Relaxed structures: BaSrSnO4

In BaSrSnO4, one Sr atom in 6 was replaced by Na, Ag or La. All runs used one cell of 42 atoms, in which the atoms and the lattice relaxed.

BaSrSnO4 (Cmcm), relaxed in r2SCAN:
{"group": "Cmcm", "cell": {"a": 5.811, "b": 12.979, "c": 5.815}, "sites": [["Ba", "4c", 0, 0.1008, 0.75], ["O", "4c", 0, 0.0944, 0.25], ["O", "4c", 0, 0.4128, 0.25], ["O", "8d", 0.25, 0.25, 0], ["Sn", "4c", 0, 0.2522, 0.25], ["Sr", "4c", 0, 0.3934, 0.75]]}

Na substituting for Sr in BaSrSnO4 (Cmcm), 1 in 6, spin-polarized, relaxed in r2SCAN:
42
Lattice="-5.819 0 5.8179 2.9098 -6.4726 5.8183 2.9098 6.4726 5.8183" pbc="T T T"
O 1.462 -3.118 2.933
O -0.289 -1.229 4.38
Ba 0.037 1.281 4.363
O 1.425 3.251 5.793
O 1.404 -3.204 5.865
O -1.481 3.153 5.854
O -2.891 -1.127 7.056
O 2.983 -5.231 7.217
Sr 0 -5.071 7.273
Sn -2.917 -3.175 7.29
Sn 2.918 -3.175 7.255
Ba 0 -1.313 7.273
O 0 1.216 7.273
Sr -2.925 1.361 7.272
Sr 2.925 1.361 7.273
Sn 0 3.269 7.273
Ba 2.898 5.171 7.26
O 0 5.344 7.273
O 2.891 -1.127 7.49
O 1.476 -3.365 8.733
O -1.403 -3.204 8.68
O -4.33 3.206 8.698
O 1.481 3.153 8.692
O -1.425 3.251 8.752
Sr 2.918 -1.361 10.143
O -0.063 -5.323 10.197
Ba -2.909 -5.108 10.182
Sn 0 -3.25 10.18
Na -2.909 -1.449 10.182
O 0.29 -1.229 10.166
O -2.909 1.142 10.182
O 2.973 1.15 10.166
Ba -0.036 1.281 10.183
Sn -2.909 3.211 10.182
Sn 2.91 3.223 10.184
Sr -0.008 5.111 10.221
O -2.909 5.26 10.182
O -1.461 -3.118 11.612
O 1.434 3.108 11.631
O -1.489 3.206 11.665
Ba 0.012 -1.301 13.103
O -0.072 1.241 13.146

Na substituting for Sr in BaSrSnO4 (Cmcm), 1 in 6, spin-polarized, relaxed in PBEsol:
42
Lattice="-5.8067 0 5.8054 2.9088 -6.4215 5.8109 2.9088 6.4215 5.8109" pbc="T T T"
O -0.32 -1.205 4.416
Ba 0.051 1.273 4.374
O 1.364 3.259 5.722
O 1.336 -3.261 5.927
O -1.538 3.119 5.906
O -2.838 -1.117 7.019
O 3.079 -5.214 7.18
Sn 2.921 -3.159 7.239
Sr -2.917 1.323 7.242
Ba 2.893 5.124 7.244
Sr 0.005 -5.029 7.261
Sn -2.912 -3.159 7.284
Ba 0.005 -1.316 7.261
O 0.005 1.192 7.261
Sr 2.926 1.323 7.281
Sn 0.005 3.251 7.261
O 0.005 5.331 7.261
O 2.847 -1.117 7.504
O -1.327 -3.261 8.595
O 1.547 3.119 8.616
O -4.262 3.182 8.624
O 1.524 -3.409 8.761
O -4.265 -2.967 8.818
O -1.355 3.259 8.8
Sr 2.917 -1.34 10.102
O 0.329 -1.205 10.107
O 3.004 1.127 10.071
Ba -0.042 1.273 10.148
Ba -2.899 -5.052 10.164
Sn 0.005 -3.223 10.167
Na -2.899 -1.372 10.164
O -2.899 1.12 10.164
Sn -2.899 3.185 10.164
Sn 2.913 3.199 10.166
Sr 0.001 5.081 10.231
O -2.899 5.242 10.164
O -0.086 -5.294 10.263
O -1.532 -2.967 11.509
O 1.394 3.012 11.573
O -1.536 3.182 11.704
Ba 0.025 -1.297 13.09
O -0.161 1.208 13.153

Ag substituting for Sr in BaSrSnO4 (Cmcm), 1 in 6, spin-polarized, relaxed in r2SCAN:
42
Lattice="-5.8061 0 5.81 2.8895 -6.4887 5.7964 2.8895 6.4887 5.7964" pbc="T T T"
Sn -0.014 -3.243 4.359
O -0.343 -1.237 4.416
Ba 0.021 1.257 4.369
O 1.305 3.262 5.649
O 1.265 -3.321 5.97
O -1.621 3.167 5.968
O -2.869 -1.17 6.976
O 3.089 -5.232 7.11
Sn 2.89 -3.196 7.228
Sr -2.877 1.284 7.243
Ba 2.889 5.202 7.233
Sr -0.011 -5.089 7.251
Sn -2.912 -3.196 7.275
Ba -0.011 -1.319 7.251
O -0.011 1.218 7.251
Sr 2.855 1.284 7.259
Sn -0.011 3.271 7.251
O -0.011 5.354 7.251
O 2.846 -1.17 7.526
O -1.287 -3.321 8.532
O 1.598 3.167 8.534
O -4.19 3.148 8.558
O 1.545 -3.449 8.782
O -4.14 -2.858 8.949
O -1.328 3.262 8.853
O 2.989 1.182 10.01
Sn -0.008 -3.243 10.143
Sr 2.896 -1.339 10.103
O 0.32 -1.237 10.086
Ba -0.044 1.257 10.133
Ba -2.914 -5.111 10.156
Ag -2.914 -1.265 10.156
O -2.914 1.033 10.156
Sn -2.914 3.231 10.156
Sr -0.029 5.15 10.196
O -2.914 5.273 10.156
O -0.122 -5.306 10.289
O -1.689 -2.858 11.363
O 1.322 3.039 11.517
O -1.639 3.148 11.754
Ba -0.022 -1.287 13.066
O -0.222 1.257 13.189

Ag substituting for Sr in BaSrSnO4 (Cmcm), 1 in 6, spin-polarized, relaxed in PBEsol:
42
Lattice="-5.7919 0 5.7985 2.8838 -6.442 5.7864 2.8838 6.442 5.7864" pbc="T T T"
Sn -0.011 -3.216 4.347
O -0.375 -1.213 4.42
Ba 0.029 1.248 4.368
O 1.269 3.254 5.605
O 1.243 -3.314 5.98
O -1.65 3.133 5.991
O -2.855 -1.158 6.93
O 3.112 -5.212 7.074
Sr -0.01 -5.056 7.238
Sn 2.889 -3.176 7.211
Ba -0.01 -1.321 7.238
O -0.01 1.192 7.238
Sr -2.873 1.256 7.222
Sn -0.01 3.251 7.238
Ba 2.881 5.161 7.211
O -0.01 5.333 7.238
Sn -2.91 -3.176 7.265
Sr 2.852 1.256 7.254
O 2.835 -1.158 7.546
O -1.264 -3.314 8.496
O -4.145 3.105 8.513
O 1.63 3.133 8.485
O 1.554 -3.466 8.775
O -1.29 3.254 8.871
O -4.1 -2.776 8.963
O 3.005 1.165 9.966
Ba -2.906 -5.057 10.137
Sn -0.009 -3.216 10.129
Sr 2.892 -1.312 10.078
Ag -2.906 -1.214 10.137
O 0.354 -1.213 10.056
O -2.906 1.003 10.137
Ba -0.049 1.248 10.108
Sn -2.906 3.212 10.137
O -2.906 5.258 10.137
Sr -0.029 5.13 10.185
O -0.141 -5.277 10.296
O -1.712 -2.776 11.311
O 1.31 2.976 11.487
O -1.667 3.105 11.762
Ba -0.018 -1.281 13.051
O -0.248 1.23 13.188

La substituting for Sr in BaSrSnO4 (Cmcm), 1 in 6, relaxed in r2SCAN:
42
Lattice="-5.8351 0 5.8386 2.9341 -6.503 5.8552 2.9341 6.503 5.8552" pbc="T T T"
O 0.377 -1.215 4.322
Ba -0.025 1.325 4.37
O -1.498 -2.981 5.775
O 1.462 -3.303 5.861
O 1.481 3.225 5.854
O 2.986 -1.108 7.004
Sr 0.014 -5.16 7.312
Sn -2.892 -3.232 7.298
Sn 2.919 -3.232 7.326
Ba 0.014 -1.312 7.312
O 0.014 1.21 7.312
Sr 2.902 1.407 7.273
Sn 0.014 3.272 7.312
Ba 2.965 5.186 7.347
O 0.014 5.376 7.312
O 2.769 -5.29 7.43
Sr -2.875 1.407 7.351
O -2.958 -1.108 7.62
O -1.434 -3.303 8.763
O 4.398 -3.244 8.783
O 1.525 -2.981 8.849
O -1.453 3.225 8.77
O 1.488 3.312 8.781
Sr -0.076 5.095 10.113
O 0.107 -5.407 10.158
Ba -2.904 -5.196 10.231
Sn 0.008 -3.287 10.238
La -2.904 -1.332 10.231
O -2.904 1.045 10.231
Sn -2.904 3.22 10.231
Sn 2.954 3.216 10.241
O -2.904 5.292 10.231
O -0.349 -1.215 10.302
O 2.855 1.096 10.321
Ba 0.052 1.325 10.254
Sr 3.038 -1.408 10.367
O -1.432 -3.442 11.726
O 1.474 -3.191 11.698
O -1.436 3.259 11.696
O 0.193 1.213 13.05
Ba -0.004 -1.317 13.132
O -1.442 3.061 14.592

La substituting for Sr in BaSrSnO4 (Cmcm), 1 in 6, relaxed in PBEsol:
42
Lattice="-5.8226 0 5.8292 2.941 -6.4358 5.8588 2.941 6.4358 5.8588" pbc="T T T"
O 1.471 3.218 2.931
O 0.423 -1.187 4.283
Ba -0.026 1.315 4.356
O -1.509 -2.862 5.749
O 1.475 -3.254 5.858
O 1.49 3.185 5.856
O 3.024 -1.08 6.965
Sr 2.893 1.393 7.242
Sr 0.025 -5.128 7.311
Sn -2.878 -3.195 7.289
Sn 2.927 -3.195 7.333
Ba 0.025 -1.311 7.311
O 0.025 1.168 7.311
Sn 0.025 3.228 7.311
O 0.025 5.323 7.311
Sr -2.844 1.393 7.38
Ba 2.983 5.125 7.364
O 2.714 -5.249 7.468
O -2.975 -1.08 7.658
O 4.382 2.95 8.734
O -1.426 -3.254 8.765
O -1.441 3.185 8.766
O 1.5 3.272 8.779
O 1.558 -2.862 8.873
O 0.147 -5.366 10.089
Sr -0.076 5.047 10.076
Ba -2.887 -5.127 10.226
Sn 0.025 -3.254 10.237
La -2.887 -1.311 10.226
O -2.887 1.027 10.226
Sn -2.887 3.191 10.226
Sn 2.966 3.182 10.244
O -2.887 5.262 10.226
O -0.373 -1.187 10.339
Ba 0.076 1.315 10.266
Sr 3.066 -1.388 10.405
O 2.844 1.07 10.392
O -1.391 -3.486 11.748
O 1.491 -3.164 11.702
O -1.421 3.218 11.692
O 0.276 1.187 13.013
Ba 0.008 -1.311 13.117
